Hexagonal Ti4C2PSe from first principles

The starting structure is a calculated one from the Open Quantum Materials Database.

Method
The geometry is from r2SCAN (our DFT code, 500 eV cutoff) under symmetry constraints. Values from PBEsol (our DFT code) follow a separate relaxation.

Computing times, on virtual CPUs of a shared AMD EPYC server
Method | k-points | One run
r2SCAN (our DFT code) | 13×13×3 | 58 s on 1 CPU
PBEsol (our DFT code) | 13×13×3 | 51 s on 1 CPU
TPSS (VASP) | 13×13×3 | not given
HSE06 (our DFT code) | 11×11×3 | 44 s on 4 CPUs
PBEsol+DMFT (w2dynamics) | 18×18×4 | not given
One run is the wall time to compute the 8-atom cell from scratch, at fixed geometry with those k-points, plus any analysis of its bands, orbitals and charges, which differs between methods. DMFT's k-points and times are for primitive cells, which can have fewer atoms, and one run covers its bands and all the iterations of its loop.

The formation energy's elemental references include diamond-cubic C and orthorhombic P. The resistivity is only the part that phonons cause in a perfect, ordered crystal, by the Boltzmann equation with harmonic phonons and no thermal expansion. In tests, half of 74 compounds measured 1.1 to 2 times r2SCAN's value, or 1.2 to 2.1 times PBEsol's, in part from their defects. A quarter measured more, carbides often several times as much, and a few about a third less than was computed. The mean over directions is the inverse of the mean conductivity, and is near a polycrystal's value.

Structure
Hexagonal, P-6m2 (No. 187), with a = 3.227 Å, c = 11.532 Å
C 2h (1/3, 2/3, 0.2460)
P 1e (2/3, 1/3, 0)
Ti 2i (2/3, 1/3, 0.3414), 2g (0, 0, 0.1458)
Se 1b (0, 0, 1/2)

Properties
Property | Method and value
Formation energy (eV/atom) | r2SCAN gives −1.207, PBEsol gives −1.146
Volume per atom (Å³) | r2SCAN gives 13.00, PBEsol gives 12.63
Resistivity from phonons at 300 K (mean over directions), in μΩ cm | r2SCAN gives 28.9, PBEsol gives 25.5
Bulk modulus (GPa) | PBEsol gives 189

It has no band gap in r2SCAN, and the states at the Fermi level are mainly Ti d. It has none in HSE06 either. Dynamical mean-field theory (PBEsol+DMFT in w2dynamics; U = 4.6 eV and J = 0.57 eV on Ti d; a static U of 2 eV on P p and 3 eV on Se p) describes the paramagnet at 600 K. Such results depend on U and J, and some true Mott insulators stay metals. The paramagnet is a Fermi liquid. It has a mass enhancement of 1.1 and no large unscreened d moment.

Stability
At 0 K, r2SCAN finds no imaginary vibration in a supercell of 400 atoms.